Relaxed structures: Pd4Zn2SnGe

In Pd4Zn2SnGe, one Zn atom in 8 (8-fold site) was replaced by Li, Ni or Cd. All runs used one cell of 32 atoms, in which the atoms and the lattice relaxed.

Pd4Zn2SnGe (P4/mmm), relaxed in r2SCAN:
{"group": "P4/mmm", "cell": {"a": 4.363, "c": 6.42}, "sites": [["Ge", "1c", 0.5, 0.5, 0], ["Pd", "4i", 0, 0.5, 0.2345], ["Sn", "1b", 0, 0, 0.5], ["Zn", "1a", 0, 0, 0], ["Zn", "1d", 0.5, 0.5, 0.5]]}

Pd4Zn2SnGe (P4/mmm), relaxed in PBEsol:
{"group": "P4/mmm", "cell": {"a": 4.336, "c": 6.395}, "sites": [["Ge", "1c", 0.5, 0.5, 0], ["Pd", "4i", 0, 0.5, 0.2341], ["Sn", "1b", 0, 0, 0.5], ["Zn", "1a", 0, 0, 0], ["Zn", "1d", 0.5, 0.5, 0.5]]}

Pd4Zn2SnGe (P4/mmm), relaxed in HSE06:
{"group": "P4/mmm", "cell": {"a": 4.372, "c": 6.412}, "sites": [["Ge", "1c", 0.5, 0.5, 0], ["Pd", "4i", 0, 0.5, 0.2347], ["Sn", "1b", 0, 0, 0.5], ["Zn", "1a", 0, 0, 0], ["Zn", "1d", 0.5, 0.5, 0.5]]}

Li substituting for Zn (8-fold site) in Pd4Zn2SnGe (P4/mmm), 1 in 8, relaxed in r2SCAN:
{"group": "I4/mmm", "cell": {"a": 8.706, "c": 12.785}, "sites": [["Ge", "8h", 0.2455, 0.2455, 0], ["Li", "2a", 0, 0, 0], ["Pd", "16n", 0, 0.2479, 0.3833], ["Pd", "16n", 0, 0.2536, 0.1184], ["Sn", "4d", 0, 0.5, 0.25], ["Sn", "4e", 0, 0, 0.2463], ["Zn", "2b", 0, 0, 0.5], ["Zn", "4c", 0, 0.5, 0], ["Zn", "8f", 0.25, 0.25, 0.25]]}

Li substituting for Zn (8-fold site) in Pd4Zn2SnGe (P4/mmm), 1 in 8, relaxed in PBEsol:
{"group": "I4/mmm", "cell": {"a": 8.647, "c": 12.756}, "sites": [["Ge", "8h", 0.2458, 0.2458, 0], ["Li", "2a", 0, 0, 0], ["Pd", "16n", 0, 0.2481, 0.3834], ["Pd", "16n", 0, 0.2527, 0.1179], ["Sn", "4d", 0, 0.5, 0.25], ["Sn", "4e", 0, 0, 0.2465], ["Zn", "2b", 0, 0, 0.5], ["Zn", "4c", 0, 0.5, 0], ["Zn", "8f", 0.25, 0.25, 0.25]]}

Li substituting for Zn (8-fold site) in Pd4Zn2SnGe (P4/mmm), 1 in 8, relaxed in HSE06:
{"group": "I4/mmm", "cell": {"a": 8.732, "c": 12.739}, "sites": [["Ge", "8h", 0.246, 0.246, 0], ["Li", "2a", 0, 0, 0], ["Pd", "16n", 0, 0.2485, 0.3828], ["Pd", "16n", 0, 0.2527, 0.1184], ["Sn", "4d", 0, 0.5, 0.25], ["Sn", "4e", 0, 0, 0.2467], ["Zn", "2b", 0, 0, 0.5], ["Zn", "4c", 0, 0.5, 0], ["Zn", "8f", 0.25, 0.25, 0.25]]}

Ni substituting for Zn (8-fold site) in Pd4Zn2SnGe (P4/mmm), 1 in 8, relaxed in r2SCAN:
{"group": "I4/mmm", "cell": {"a": 8.699, "c": 12.77}, "sites": [["Ge", "8h", 0.2461, 0.2461, 0], ["Ni", "2a", 0, 0, 0], ["Pd", "16n", 0, 0.2485, 0.3828], ["Pd", "16n", 0, 0.2512, 0.1174], ["Sn", "4d", 0, 0.5, 0.25], ["Sn", "4e", 0, 0, 0.2466], ["Zn", "2b", 0, 0, 0.5], ["Zn", "4c", 0, 0.5, 0], ["Zn", "8f", 0.25, 0.25, 0.25]]}

Ni substituting for Zn (8-fold site) in Pd4Zn2SnGe (P4/mmm), 1 in 8, relaxed in PBEsol:
{"group": "I4/mmm", "cell": {"a": 8.629, "c": 12.781}, "sites": [["Ge", "8h", 0.2461, 0.2461, 0], ["Ni", "2a", 0, 0, 0], ["Pd", "16n", 0, 0.2491, 0.3833], ["Pd", "16n", 0, 0.2503, 0.1171], ["Sn", "4d", 0, 0.5, 0.25], ["Sn", "4e", 0, 0, 0.2476], ["Zn", "2b", 0, 0, 0.5], ["Zn", "4c", 0, 0.5, 0], ["Zn", "8f", 0.25, 0.25, 0.25]]}

Ni substituting for Zn (8-fold site) in Pd4Zn2SnGe (P4/mmm), 1 in 8, relaxed in HSE06:
{"group": "I4/mmm", "cell": {"a": 8.726, "c": 12.709}, "sites": [["Ge", "8h", 0.246, 0.246, 0], ["Ni", "2a", 0, 0, 0], ["Pd", "16n", 0, 0.2484, 0.3824], ["Pd", "16n", 0, 0.2518, 0.1177], ["Sn", "4d", 0, 0.5, 0.25], ["Sn", "4e", 0, 0, 0.2459], ["Zn", "2b", 0, 0, 0.5], ["Zn", "4c", 0, 0.5, 0], ["Zn", "8f", 0.25, 0.25, 0.25]]}

Cd substituting for Zn (8-fold site) in Pd4Zn2SnGe (P4/mmm), 1 in 8, relaxed in r2SCAN:
{"group": "I4/mmm", "cell": {"a": 8.806, "c": 12.777}, "sites": [["Cd", "2a", 0, 0, 0], ["Ge", "8h", 0.2492, 0.2492, 0.5], ["Pd", "16n", 0, 0.2484, 0.3822], ["Pd", "16n", 0, 0.2578, 0.1213], ["Sn", "4d", 0, 0.5, 0.25], ["Sn", "4e", 0, 0, 0.2493], ["Zn", "2b", 0, 0, 0.5], ["Zn", "4c", 0, 0.5, 0], ["Zn", "8f", 0.25, 0.25, 0.25]]}

Cd substituting for Zn (8-fold site) in Pd4Zn2SnGe (P4/mmm), 1 in 8, relaxed in PBEsol:
{"group": "I4/mmm", "cell": {"a": 8.751, "c": 12.719}, "sites": [["Cd", "2a", 0, 0, 0], ["Ge", "8h", 0.2494, 0.2494, 0.5], ["Pd", "16n", 0, 0.2483, 0.3823], ["Pd", "16n", 0, 0.2577, 0.1208], ["Sn", "4d", 0, 0.5, 0.25], ["Sn", "4e", 0, 0, 0.2489], ["Zn", "2b", 0, 0, 0.5], ["Zn", "4c", 0, 0.5, 0], ["Zn", "8f", 0.25, 0.25, 0.25]]}

Cd substituting for Zn (8-fold site) in Pd4Zn2SnGe (P4/mmm), 1 in 8, relaxed in HSE06:
{"group": "I4/mmm", "cell": {"a": 8.829, "c": 12.742}, "sites": [["Cd", "2a", 0, 0, 0], ["Ge", "8h", 0.2491, 0.2491, 0.5], ["Pd", "16n", 0, 0.2485, 0.382], ["Pd", "16n", 0, 0.2575, 0.1213], ["Sn", "4d", 0, 0.5, 0.25], ["Sn", "4e", 0, 0, 0.2494], ["Zn", "2b", 0, 0, 0.5], ["Zn", "4c", 0, 0.5, 0], ["Zn", "8f", 0.25, 0.25, 0.25]]}
